Relaxed structures: TaSiAs

In TaSiAs, every As atom was replaced by P or Sb. Each began in the structure of TaSiAs, and the atoms and the lattice relaxed within its symmetry.

TaSiAs (P4/nmm), relaxed in r2SCAN+SOC (our DFT code):
{"group": "P4/nmm", "origin": 2, "cell": {"a": 3.5, "c": 7.876}, "sites": [["As", "2c", 0.25, 0.25, 0.3872], ["Si", "2a", 0.25, 0.75, 0], ["Ta", "2c", 0.25, 0.25, 0.7456]]}

TaSiAs (P4/nmm), relaxed in rev-vdW-DF2 (CP2K):
{"group": "P4/nmm", "origin": 2, "cell": {"a": 3.518, "c": 7.913}, "sites": [["As", "2c", 0.25, 0.25, 0.3874], ["Si", "2a", 0.25, 0.75, 0], ["Ta", "2c", 0.25, 0.25, 0.7464]]}

TaSiP (P4/nmm), relaxed in rev-vdW-DF2 (CP2K):
{"group": "P4/nmm", "origin": 2, "cell": {"a": 3.433, "c": 7.726}, "sites": [["P", "2c", 0.25, 0.25, 0.3923], ["Si", "2a", 0.25, 0.75, 0], ["Ta", "2c", 0.25, 0.25, 0.7349]]}

TaSiSb (P4/nmm), relaxed in PBEsol (our DFT code):
{"group": "P4/nmm", "origin": 2, "cell": {"a": 3.636, "c": 8.116}, "sites": [["Sb", "2c", 0.25, 0.25, 0.3838], ["Si", "2a", 0.25, 0.75, 0], ["Ta", "2c", 0.25, 0.25, 0.761]]}

TaSiSb (P4/nmm), relaxed in LDA (VASP):
{"group": "P4/nmm", "origin": 2, "cell": {"a": 3.621, "c": 8.082}, "sites": [["Sb", "2c", 0.25, 0.25, 0.3833], ["Si", "2a", 0.25, 0.75, 0], ["Ta", "2c", 0.25, 0.25, 0.761]]}

TaSiSb (P4/nmm), relaxed in r2SCAN+SOC (our DFT code):
{"group": "P4/nmm", "origin": 2, "cell": {"a": 3.657, "c": 8.165}, "sites": [["Sb", "2c", 0.25, 0.25, 0.3827], ["Si", "2a", 0.25, 0.75, 0], ["Ta", "2c", 0.25, 0.25, 0.7618]]}

TaSiSb (P4/nmm), relaxed in rev-vdW-DF2 (CP2K):
{"group": "P4/nmm", "origin": 2, "cell": {"a": 3.692, "c": 8.217}, "sites": [["Sb", "2c", 0.25, 0.25, 0.3805], ["Si", "2a", 0.25, 0.75, 0], ["Ta", "2c", 0.25, 0.25, 0.7632]]}

TaSiP (P4/nmm), held on the lattice of TaSiAs, relaxed in r2SCAN (our DFT code):
{"group": "P4/nmm", "origin": 2, "cell": {"a": 3.501, "c": 7.876}, "sites": [["P", "2c", 0.25, 0.25, 0.3913], ["Si", "2a", 0.25, 0.75, 0], ["Ta", "2c", 0.25, 0.25, 0.7352]]}

TaSiP (P4/nmm), held on the lattice of TaSiAs, relaxed in PBEsol (our DFT code):
{"group": "P4/nmm", "origin": 2, "cell": {"a": 3.477, "c": 7.849}, "sites": [["P", "2c", 0.25, 0.25, 0.3927], ["Si", "2a", 0.25, 0.75, 0], ["Ta", "2c", 0.25, 0.25, 0.7351]]}

TaSiP (P4/nmm), held on the lattice of TaSiAs, relaxed in LDA (VASP):
{"group": "P4/nmm", "origin": 2, "cell": {"a": 3.464, "c": 7.814}, "sites": [["P", "2c", 0.25, 0.25, 0.3924], ["Si", "2a", 0.25, 0.75, 0], ["Ta", "2c", 0.25, 0.25, 0.7352]]}

TaSiP (P4/nmm), held on the lattice of TaSiAs, relaxed in r2SCAN+SOC (our DFT code):
{"group": "P4/nmm", "origin": 2, "cell": {"a": 3.5, "c": 7.876}, "sites": [["P", "2c", 0.25, 0.25, 0.391], ["Si", "2a", 0.25, 0.75, 0], ["Ta", "2c", 0.25, 0.25, 0.7353]]}

TaSiP (P4/nmm), held on the lattice of TaSiAs, relaxed in rev-vdW-DF2 (CP2K):
{"group": "P4/nmm", "origin": 2, "cell": {"a": 3.518, "c": 7.913}, "sites": [["P", "2c", 0.25, 0.25, 0.3906], ["Si", "2a", 0.25, 0.75, 0], ["Ta", "2c", 0.25, 0.25, 0.7352]]}
